Relaxed structures from a DFT study of F on Ge's site in Ge (Fd-3m)

They can include metastable forms and reference structures, such as a clean host or a free molecule. Learned potentials proposed many of the starting structures, and made any amorphous part.

A periodic cell (FGe53, net moment 1 μB), relaxed in HSE06:
54
Lattice="8.5147 -8.5147 0 8.5147 0 8.5147 0 -8.5147 8.5147" pbc="T T T"
Ge 4.941 -3.586 2.137
Ge 2.032 -0.752 2.088
Ge 7.722 -6.404 2.162
Ge 9.194 -10.689 3.545
Ge 3.514 -5.007 3.545
Ge 6.337 -7.852 3.56
Ge 10.618 -6.431 4.92
Ge 7.8 -3.551 4.944
Ge 4.96 -0.711 4.93
Ge 7.77 -9.274 4.965
Ge 4.925 -6.4 4.989
Ge 2.124 -3.58 4.975
Ge 9.168 -13.5 6.367
Ge 6.342 -10.684 6.386
Ge 12.066 -10.643 6.362
Ge 3.512 -7.864 6.394
Ge 9.196 -7.833 6.362
Ge 6.384 -4.971 6.368
Ge 2.261 -6.229 7.73
Ge 7.778 -12.08 7.8
Ge 4.938 -9.266 7.811
Ge 10.627 -9.242 7.772
Ge 7.787 -6.41 7.778
Ge 13.443 -6.437 7.755
Ge 10.612 -3.599 7.764
Ge 5.044 -3.471 7.772
Ge 7.953 -0.578 7.944
F 9.924 -15.494 9.181
Ge 6.356 -13.543 9.173
Ge 12.167 -13.382 9.189
Ge 3.483 -10.682 9.199
Ge 9.211 -10.656 9.206
Ge 14.967 -10.588 9.197
Ge 6.366 -7.824 9.206
Ge 12.039 -7.833 9.218
Ge 9.199 -4.997 9.218
Ge 10.64 -12.076 10.602
Ge 13.458 -9.263 10.617
Ge 7.788 -9.241 10.618
Ge 4.942 -6.404 10.606
Ge 10.612 -6.422 10.627
Ge 7.772 -3.578 10.622
Ge 12.009 -16.361 11.99
Ge 9.221 -13.513 12.016
Ge 14.876 -13.519 12.049
Ge 6.372 -10.662 12.042
Ge 12.037 -10.665 12.058
Ge 9.199 -7.832 12.066
Ge 13.455 -12.098 13.454
Ge 10.601 -9.269 13.477
Ge 7.759 -6.431 13.474
Ge 14.916 -16.389 14.939
Ge 12.03 -13.526 14.862
Ge 9.177 -10.644 14.945

A periodic cell (FGe53, charge -1), relaxed in HSE06:
54
Lattice="8.5147 -8.5147 0 8.5147 0 8.5147 0 -8.5147 8.5147" pbc="T T T"
F 9.198 -7.772 2.051
Ge 4.973 -3.555 2.122
Ge 7.773 -6.358 2.314
Ge 2.157 -0.742 2.283
Ge 3.538 -4.978 3.534
Ge 9.173 -10.704 3.559
Ge 6.312 -7.854 3.573
Ge 7.787 -9.242 4.959
Ge 4.923 -6.392 4.983
Ge 10.662 -6.367 4.957
Ge 2.126 -3.585 4.976
Ge 7.805 -3.503 4.985
Ge 5.004 -0.707 4.975
Ge 9.255 -13.576 6.39
Ge 6.364 -10.675 6.365
Ge 12.078 -10.658 6.367
Ge 3.454 -7.782 6.39
Ge 9.224 -7.803 6.361
Ge 6.366 -4.95 6.369
Ge 7.83 -12.092 7.739
Ge 4.943 -9.208 7.735
Ge 13.512 -6.404 7.739
Ge 10.63 -3.523 7.74
Ge 10.651 -9.228 7.767
Ge 7.798 -6.377 7.768
Ge 4.963 -3.547 7.82
Ge 1.775 -6.748 7.908
Ge 8.162 -0.349 7.91
Ge 11.924 -13.619 9.001
Ge 15.037 -10.503 8.996
Ge 6.422 -13.514 9.188
Ge 9.224 -10.66 9.19
Ge 3.53 -10.621 9.186
Ge 6.368 -7.809 9.188
Ge 12.083 -7.799 9.191
Ge 9.228 -4.947 9.19
Ge 10.683 -12.112 10.528
Ge 13.535 -9.259 10.528
Ge 4.919 -6.346 10.526
Ge 7.767 -3.493 10.525
Ge 7.811 -9.219 10.595
Ge 10.64 -6.389 10.595
Ge 14.895 -13.471 11.953
Ge 12.075 -10.651 11.955
Ge 6.397 -10.631 12.045
Ge 9.226 -7.805 12.042
Ge 12.124 -16.268 12.069
Ge 9.276 -13.407 12.084
Ge 13.485 -12.063 13.387
Ge 10.676 -9.254 13.406
Ge 7.779 -6.353 13.406
Ge 14.995 -16.34 14.901
Ge 12.094 -13.455 14.878
Ge 9.207 -10.549 14.911

A periodic cell (FGe53, charge -2, net moment 1 μB), relaxed in HSE06:
54
Lattice="8.5147 -8.5147 0 8.5147 0 8.5147 0 -8.5147 8.5147" pbc="T T T"
Ge 2.114 -0.675 1.937
F 8.935 -7.451 1.986
Ge 5.036 -3.602 2.135
Ge 7.658 -6.216 2.425
Ge 9.27 -10.608 3.462
Ge 6.27 -7.819 3.631
Ge 3.547 -4.972 3.557
Ge 7.832 -9.223 4.911
Ge 10.656 -6.394 4.913
Ge 2.115 -3.546 4.954
Ge 4.978 -0.68 4.955
Ge 4.889 -6.397 5.051
Ge 7.823 -3.447 5.062
Ge 6.429 -10.668 6.333
Ge 9.312 -13.578 6.409
Ge 12.087 -10.655 6.369
Ge 9.228 -7.793 6.363
Ge 6.367 -4.938 6.4
Ge 3.467 -7.806 6.458
Ge 7.873 -12.087 7.737
Ge 4.992 -9.253 7.745
Ge 13.525 -6.433 7.741
Ge 10.691 -3.561 7.747
Ge 10.657 -9.222 7.767
Ge 7.808 -6.376 7.786
Ge 4.963 -3.536 7.858
Ge 1.808 -6.763 7.994
Ge 8.197 -0.36 8.006
Ge 11.945 -13.608 9.049
Ge 15.043 -10.511 9.042
Ge 6.442 -13.515 9.167
Ge 3.622 -10.703 9.206
Ge 9.239 -10.649 9.207
Ge 6.38 -7.814 9.201
Ge 12.083 -7.802 9.207
Ge 9.247 -4.947 9.201
Ge 10.679 -12.101 10.567
Ge 7.822 -9.217 10.618
Ge 13.539 -9.243 10.563
Ge 4.93 -6.363 10.563
Ge 10.65 -6.388 10.618
Ge 7.802 -3.491 10.561
Ge 12.045 -16.342 11.977
Ge 14.924 -13.484 11.967
Ge 12.091 -10.652 11.993
Ge 6.403 -10.626 12.072
Ge 9.24 -7.807 12.069
Ge 9.251 -13.34 12.157
Ge 13.514 -12.077 13.404
Ge 10.685 -9.253 13.447
Ge 7.8 -6.36 13.45
Ge 12.107 -13.507 14.847
Ge 15.012 -16.383 14.924
Ge 9.24 -10.543 14.987

A periodic cell (FGe53, charge -3), relaxed in HSE06:
54
Lattice="8.5147 -8.5147 0 8.5147 0 8.5147 0 -8.5147 8.5147" pbc="T T T"
Ge 2.021 -0.565 1.714
F 8.884 -7.358 1.967
Ge 5.071 -3.638 2.147
Ge 7.59 -6.145 2.45
Ge 9.347 -10.548 3.401
Ge 6.254 -7.807 3.648
Ge 3.55 -4.973 3.581
Ge 7.852 -9.224 4.878
Ge 10.655 -6.41 4.884
Ge 2.089 -3.525 4.935
Ge 4.957 -0.657 4.94
Ge 4.868 -6.411 5.09
Ge 7.834 -3.422 5.109
Ge 6.438 -10.655 6.318
Ge 9.337 -13.591 6.408
Ge 12.102 -10.672 6.359
Ge 9.228 -7.794 6.358
Ge 6.364 -4.939 6.42
Ge 3.463 -7.84 6.493
Ge 7.883 -12.088 7.708
Ge 13.526 -6.441 7.712
Ge 4.98 -9.304 7.767
Ge 10.667 -9.231 7.754
Ge 7.811 -6.382 7.798
Ge 10.732 -3.549 7.77
Ge 4.959 -3.538 7.887
Ge 1.783 -6.821 8.027
Ge 8.244 -0.327 8.043
Ge 15.071 -10.509 9.045
Ge 11.943 -13.643 9.056
Ge 6.445 -13.518 9.142
Ge 9.237 -10.65 9.199
Ge 6.371 -7.83 9.2
Ge 12.086 -7.799 9.198
Ge 9.258 -4.941 9.2
Ge 3.629 -10.716 9.305
Ge 10.671 -12.115 10.561
Ge 7.818 -9.227 10.626
Ge 13.548 -9.239 10.558
Ge 4.919 -6.393 10.585
Ge 10.658 -6.387 10.625
Ge 7.83 -3.476 10.578
Ge 11.988 -16.414 11.929
Ge 14.934 -13.49 11.951
Ge 12.096 -10.661 11.982
Ge 6.403 -10.631 12.098
Ge 9.243 -7.811 12.074
Ge 9.234 -13.319 12.181
Ge 13.522 -12.085 13.399
Ge 10.692 -9.265 13.449
Ge 7.796 -6.361 13.454
Ge 12.092 -13.512 14.835
Ge 15.021 -16.41 14.923
Ge 9.266 -10.532 15.029

A periodic cell (FGe53, charge +1), relaxed in DD-RSH-CAM:
54
Lattice="8.5147 -8.5147 0 8.5147 0 8.5147 0 -8.5147 8.5147" pbc="T T T"
Ge 4.965 -3.548 2.136
Ge 7.811 -6.461 2.155
Ge 2.058 -0.705 2.161
Ge 3.535 -4.978 3.528
Ge 9.187 -10.656 3.567
Ge 6.372 -7.837 3.567
Ge 7.77 -9.257 4.996
Ge 4.962 -6.367 4.953
Ge 10.636 -6.392 4.984
Ge 2.145 -3.553 4.954
Ge 7.777 -3.54 4.971
Ge 4.97 -0.737 4.971
Ge 9.198 -13.465 6.355
Ge 6.355 -10.673 6.421
Ge 12.056 -10.651 6.397
Ge 3.566 -7.828 6.352
Ge 9.207 -7.822 6.385
Ge 6.379 -4.971 6.397
Ge 2.19 -6.328 7.696
Ge 7.689 -0.824 7.733
Ge 7.794 -12.084 7.809
Ge 4.945 -9.234 7.808
Ge 10.624 -9.239 7.795
Ge 7.79 -6.404 7.794
Ge 13.458 -6.397 7.821
Ge 4.94 -3.574 7.804
Ge 10.634 -3.571 7.821
F 9.651 -15.91 8.646
Ge 6.413 -13.539 9.227
Ge 9.215 -10.663 9.223
Ge 3.49 -10.614 9.225
Ge 6.367 -7.813 9.223
Ge 12.043 -7.831 9.228
Ge 9.198 -4.986 9.227
Ge 12.045 -13.499 9.258
Ge 14.867 -10.676 9.278
Ge 10.617 -12.078 10.646
Ge 7.797 -9.232 10.614
Ge 4.952 -6.413 10.647
Ge 10.631 -6.397 10.623
Ge 13.449 -9.235 10.659
Ge 7.793 -3.581 10.657
Ge 9.212 -7.817 12.041
Ge 12.027 -16.328 12.065
Ge 9.215 -13.518 12.063
Ge 14.869 -13.5 12.077
Ge 12.045 -10.676 12.076
Ge 6.391 -10.637 12.053
Ge 10.639 -9.217 13.449
Ge 13.466 -12.078 13.491
Ge 7.809 -6.393 13.451
Ge 14.899 -16.281 14.906
Ge 12.055 -13.49 14.92
Ge 9.27 -10.642 14.907

A periodic cell (FGe53, net moment 1 μB), relaxed in DD-RSH-CAM:
54
Lattice="8.5147 -8.5147 0 8.5147 0 8.5147 0 -8.5147 8.5147" pbc="T T T"
Ge 7.743 -6.449 2.141
Ge 4.939 -3.591 2.139
Ge 1.99 -0.728 2.067
Ge 3.511 -5.016 3.541
Ge 9.195 -10.691 3.55
Ge 6.332 -7.854 3.567
Ge 10.617 -6.428 4.917
Ge 7.805 -3.548 4.939
Ge 4.964 -0.708 4.922
Ge 7.763 -9.281 4.972
Ge 4.919 -6.401 4.996
Ge 2.128 -3.587 4.976
Ge 9.166 -13.504 6.369
Ge 6.335 -10.69 6.396
Ge 12.067 -10.639 6.356
Ge 3.503 -7.868 6.4
Ge 9.196 -7.833 6.356
Ge 6.39 -4.972 6.363
Ge 2.256 -6.232 7.742
Ge 7.776 -12.085 7.806
Ge 4.934 -9.268 7.818
Ge 10.627 -9.24 7.77
Ge 7.79 -6.41 7.777
Ge 13.44 -6.437 7.755
Ge 10.612 -3.598 7.764
Ge 5.062 -3.456 7.762
Ge 7.993 -0.532 7.988
F 9.933 -15.479 9.155
Ge 6.36 -13.555 9.178
Ge 12.18 -13.368 9.181
Ge 3.471 -10.678 9.207
Ge 9.214 -10.659 9.203
Ge 14.985 -10.571 9.195
Ge 6.365 -7.821 9.204
Ge 12.041 -7.836 9.22
Ge 9.198 -4.994 9.219
Ge 10.642 -12.081 10.599
Ge 13.459 -9.267 10.619
Ge 7.791 -9.241 10.612
Ge 4.936 -6.402 10.603
Ge 10.608 -6.426 10.623
Ge 7.77 -3.579 10.626
Ge 12 -16.363 11.982
Ge 9.217 -13.52 12.006
Ge 6.374 -10.664 12.033
Ge 14.871 -13.522 12.051
Ge 12.033 -10.669 12.059
Ge 9.198 -7.834 12.067
Ge 13.454 -12.096 13.454
Ge 10.596 -9.274 13.481
Ge 7.755 -6.436 13.477
Ge 12.031 -13.524 14.858
Ge 14.922 -16.398 14.954
Ge 9.166 -10.633 14.963

A periodic cell (FGe53, charge -1), relaxed in DD-RSH-CAM:
54
Lattice="8.5147 -8.5147 0 8.5147 0 8.5147 0 -8.5147 8.5147" pbc="T T T"
F 9.197 -7.772 2.054
Ge 4.975 -3.555 2.113
Ge 7.788 -6.373 2.307
Ge 2.142 -0.727 2.273
Ge 3.541 -4.975 3.528
Ge 9.173 -10.703 3.559
Ge 6.313 -7.856 3.573
Ge 7.789 -9.241 4.961
Ge 4.918 -6.393 4.981
Ge 10.66 -6.369 4.959
Ge 2.125 -3.591 4.975
Ge 7.805 -3.497 4.983
Ge 5.009 -0.707 4.972
Ge 9.253 -13.579 6.398
Ge 6.365 -10.674 6.365
Ge 12.075 -10.655 6.361
Ge 3.451 -7.784 6.397
Ge 9.224 -7.803 6.361
Ge 6.368 -4.952 6.363
Ge 7.83 -12.089 7.744
Ge 4.946 -9.209 7.739
Ge 13.509 -6.403 7.743
Ge 10.631 -3.526 7.744
Ge 10.651 -9.227 7.764
Ge 7.798 -6.377 7.764
Ge 4.963 -3.548 7.816
Ge 1.769 -6.755 7.925
Ge 8.168 -0.342 7.928
Ge 11.921 -13.622 9.002
Ge 15.039 -10.501 8.996
Ge 6.431 -13.523 9.19
Ge 9.222 -10.653 9.188
Ge 3.522 -10.614 9.188
Ge 6.375 -7.811 9.186
Ge 12.076 -7.797 9.189
Ge 9.23 -4.954 9.188
Ge 10.678 -12.108 10.525
Ge 13.532 -9.254 10.525
Ge 4.923 -6.352 10.523
Ge 7.772 -3.496 10.522
Ge 7.811 -9.219 10.597
Ge 10.64 -6.389 10.598
Ge 14.892 -13.467 11.952
Ge 12.079 -10.655 11.953
Ge 6.395 -10.633 12.039
Ge 9.226 -7.805 12.04
Ge 12.122 -16.267 12.068
Ge 9.278 -13.408 12.084
Ge 13.484 -12.063 13.391
Ge 10.676 -9.254 13.403
Ge 7.779 -6.352 13.403
Ge 14.998 -16.339 14.907
Ge 12.093 -13.457 14.877
Ge 9.209 -10.546 14.918

A periodic cell (FGe53, charge -2, net moment 1 μB), relaxed in DD-RSH-CAM:
54
Lattice="8.5147 -8.5147 0 8.5147 0 8.5147 0 -8.5147 8.5147" pbc="T T T"
Ge 2.097 -0.659 1.905
F 8.925 -7.449 2.001
Ge 5.052 -3.616 2.14
Ge 7.668 -6.227 2.429
Ge 9.278 -10.598 3.451
Ge 6.258 -7.821 3.637
Ge 3.549 -4.972 3.559
Ge 7.833 -9.222 4.906
Ge 10.656 -6.396 4.908
Ge 2.109 -3.547 4.951
Ge 4.982 -0.675 4.95
Ge 4.875 -6.401 5.065
Ge 7.828 -3.435 5.076
Ge 6.431 -10.669 6.329
Ge 9.316 -13.584 6.416
Ge 12.091 -10.657 6.359
Ge 9.228 -7.792 6.359
Ge 6.366 -4.938 6.396
Ge 3.452 -7.814 6.476
Ge 7.877 -12.085 7.738
Ge 4.991 -9.263 7.75
Ge 13.526 -6.435 7.741
Ge 10.662 -9.223 7.76
Ge 7.808 -6.375 7.783
Ge 10.697 -3.562 7.752
Ge 4.962 -3.536 7.862
Ge 1.779 -6.785 8.019
Ge 8.218 -0.331 8.031
Ge 11.931 -13.624 9.035
Ge 15.055 -10.497 9.026
Ge 6.457 -13.529 9.164
Ge 3.626 -10.709 9.221
Ge 9.237 -10.639 9.205
Ge 6.38 -7.817 9.196
Ge 12.078 -7.797 9.206
Ge 9.249 -4.948 9.198
Ge 10.676 -12.103 10.555
Ge 7.82 -9.214 10.621
Ge 13.54 -9.24 10.554
Ge 4.926 -6.371 10.559
Ge 10.649 -6.386 10.623
Ge 7.807 -3.484 10.556
Ge 12.034 -16.353 11.966
Ge 14.919 -13.478 11.957
Ge 12.094 -10.655 11.982
Ge 6.407 -10.628 12.073
Ge 9.239 -7.804 12.071
Ge 9.255 -13.329 12.161
Ge 13.513 -12.076 13.403
Ge 10.686 -9.256 13.442
Ge 7.795 -6.355 13.449
Ge 12.107 -13.51 14.843
Ge 15.018 -16.388 14.929
Ge 9.247 -10.53 15.006

A periodic cell (FGe53, charge -3), relaxed in DD-RSH-CAM:
54
Lattice="8.5147 -8.5147 0 8.5147 0 8.5147 0 -8.5147 8.5147" pbc="T T T"
Ge 2.008 -0.55 1.691
F 8.873 -7.359 1.982
Ge 5.088 -3.655 2.151
Ge 7.606 -6.161 2.449
Ge 9.353 -10.536 3.393
Ge 3.551 -4.976 3.582
Ge 6.244 -7.808 3.651
Ge 7.853 -9.22 4.873
Ge 10.651 -6.41 4.879
Ge 2.088 -3.521 4.93
Ge 4.954 -0.658 4.933
Ge 4.857 -6.414 5.103
Ge 7.836 -3.411 5.122
Ge 6.439 -10.654 6.311
Ge 9.344 -13.59 6.415
Ge 12.104 -10.674 6.36
Ge 9.226 -7.792 6.356
Ge 6.367 -4.942 6.419
Ge 3.45 -7.847 6.509
Ge 7.886 -12.081 7.707
Ge 10.667 -9.229 7.75
Ge 13.522 -6.443 7.71
Ge 4.981 -9.31 7.773
Ge 7.812 -6.383 7.8
Ge 10.737 -3.551 7.775
Ge 4.961 -3.542 7.892
Ge 1.763 -6.825 8.041
Ge 8.246 -0.306 8.057
Ge 11.933 -13.654 9.045
Ge 15.079 -10.499 9.033
Ge 6.463 -13.533 9.132
Ge 9.239 -10.645 9.199
Ge 6.371 -7.832 9.2
Ge 12.083 -7.798 9.199
Ge 9.259 -4.942 9.202
Ge 3.632 -10.721 9.32
Ge 10.671 -12.116 10.554
Ge 7.82 -9.226 10.625
Ge 13.549 -9.238 10.551
Ge 4.915 -6.396 10.581
Ge 10.658 -6.386 10.626
Ge 7.833 -3.47 10.574
Ge 11.977 -16.419 11.921
Ge 14.935 -13.49 11.944
Ge 12.099 -10.664 11.978
Ge 6.407 -10.632 12.097
Ge 9.24 -7.807 12.074
Ge 9.236 -13.307 12.185
Ge 13.525 -12.088 13.395
Ge 10.69 -9.265 13.442
Ge 7.795 -6.358 13.459
Ge 12.092 -13.514 14.828
Ge 15.019 -16.418 14.927
Ge 9.271 -10.52 15.047

A periodic cell (FGe53, charge -1), relaxed in DD-RSH-CAM:
54
Lattice="8.5147 -8.5147 0 8.5147 0 8.5147 0 -8.5147 8.5147" pbc="T T T"
Ge 1.906 -0.544 1.844
Ge 7.795 -6.258 2.15
Ge 4.943 -3.596 2.153
Ge 9.283 -10.621 3.439
Ge 6.402 -7.844 3.511
Ge 3.531 -5.044 3.559
Ge 7.827 -9.281 4.913
Ge 10.675 -6.463 4.931
Ge 2.143 -3.55 4.922
Ge 4.92 -6.458 5.01
Ge 7.803 -3.574 4.995
Ge 4.996 -0.701 4.964
Ge 9.189 -13.471 6.323
Ge 6.371 -10.652 6.36
Ge 12.085 -10.667 6.365
Ge 9.21 -7.842 6.366
Ge 6.37 -5.021 6.392
Ge 3.446 -7.91 6.471
Ge 7.804 -12.052 7.773
Ge 4.929 -9.313 7.838
Ge 10.652 -9.249 7.776
Ge 13.501 -6.473 7.758
Ge 7.793 -6.443 7.805
Ge 2.131 -6.25 7.824
Ge 10.649 -3.623 7.787
Ge 5.013 -3.535 7.799
Ge 8.136 -0.54 8.101
Ge 15.012 -10.623 9.142
F 9.259 -14.996 9.193
Ge 6.359 -13.492 9.156
Ge 9.227 -10.653 9.222
Ge 6.351 -7.849 9.229
Ge 12.073 -7.847 9.232
Ge 9.216 -5.023 9.237
Ge 12.134 -13.444 9.25
Ge 3.465 -10.683 9.273
Ge 10.667 -12.049 10.642
Ge 7.787 -9.26 10.641
Ge 13.516 -9.29 10.593
Ge 10.62 -6.46 10.647
Ge 7.797 -3.583 10.633
Ge 4.93 -6.449 10.672
Ge 11.982 -16.475 11.989
Ge 9.277 -13.473 12.099
Ge 14.903 -13.534 12.055
Ge 6.379 -10.689 12.08
Ge 12.082 -10.639 12.087
Ge 9.201 -7.861 12.102
Ge 13.484 -12.11 13.465
Ge 10.57 -9.328 13.524
Ge 7.748 -6.464 13.512
Ge 12.072 -13.551 14.885
Ge 14.998 -16.485 15.021
Ge 9.14 -10.693 15.018
